Ti6In2ON (Fm-3m)

Ti6In2ON was built from Ti3InN (Pm-3m) by replacing 50% of the N by O in an ordered pattern.

How was it computed?
PBEsol: plane-wave DFT (VASP), gave the structure
HSE06: hybrid DFT (VASP), at the PBEsol geometry
MACE-MPA-0: machine-learned potential, relaxed for itself

Computing times, on virtual CPUs of a shared Intel Xeon server
Method | k-points | One run
PBEsol (VASP) | 8×8×8 | not given
r2SCAN (GPAW) | 8×8×8 | 6.9 min on 8 CPUs
TASK (VASP) | 8×8×8 | not given
HSEsol (VASP) | 4×4×4 | not given
HSE06 (VASP) | 8×8×8 | not given
MACE-MPA-0 | n/a | under 1 s on 1 CPU
PBEsol+DMFT (w2dynamics) | 10×10×10 | not given
One run is the wall time to compute the 10-atom cell from scratch, at fixed geometry with those k-points, plus any analysis of its bands, orbitals and charges, which differs between methods. HSE06 (VASP) takes its exact exchange from every second k-point along each axis. DMFT's k-points and times are for primitive cells, which can have fewer atoms, and one run covers its bands and all the iterations of its loop.

HSE06 tends to make a metal's bands too wide and its moments too large, so a GGA is often nearer to measurement. The density of states is a broadened average over interpolated bands, and can be 20% or more from the value at the Fermi level itself. The spins were started parallel, and another order may lie lower.

Where are the atoms?
The crystal is cubic (Fm-3m). Its primitive cell in POSCAR format:
Ti6In2ON
1.0
4.1527 0 4.1527
0 4.1527 4.1527
-4.1527 0 4.1527
O N Ti In
1 1 6 2
Direct
0.25 0.5 0.75
0.75 0.5 0.25
0.9985 0.5 0.0015
0.5015 0.5 0.4985
0.5015 0.997 0.0015
0.9985 0.003 0.4985
0.9985 0.5 0.4985
0.5015 0.5 0.0015
0 0 0
0.5 0 0.5

What is known of its stability?
At 0 K, MACE-MPA-0 finds no imaginary vibration in a supercell of 80 atoms. Its PBEsol energy of mixing from Ti3InN and Ti3InO in the Pm-3m structure is +3 meV/atom.

What does the calculation predict?
Formation energy (eV/atom): PBEsol gives −1.111, MACE-MPA-0 gives −1.060
Spin moment per atom (μB): PBEsol gives 0.10, HSE06 gives 0.60
Volume per atom (Å³): PBEsol gives 14.32, MACE-MPA-0 gives 14.85
Bulk modulus (GPa): MACE-MPA-0 gives 129
Density of states within 0.4 eV of E_F (states/eV per atom): PBEsol gives 1.20, HSE06 gives 0.49

It has no band gap in PBEsol, and the states at the Fermi level are mainly Ti d. It has none in HSE06 either. Dynamical mean-field theory (PBEsol+DMFT in w2dynamics; U = 4.6 eV and J = 0.57 eV on Ti d; a static U of 6 eV on N p and 8 eV on O p) describes the paramagnet at 600 K. Such results depend on U and J, and some true Mott insulators stay metals. The paramagnet is a Fermi liquid. It has a mass enhancement of 1.4 and no large unscreened d moment.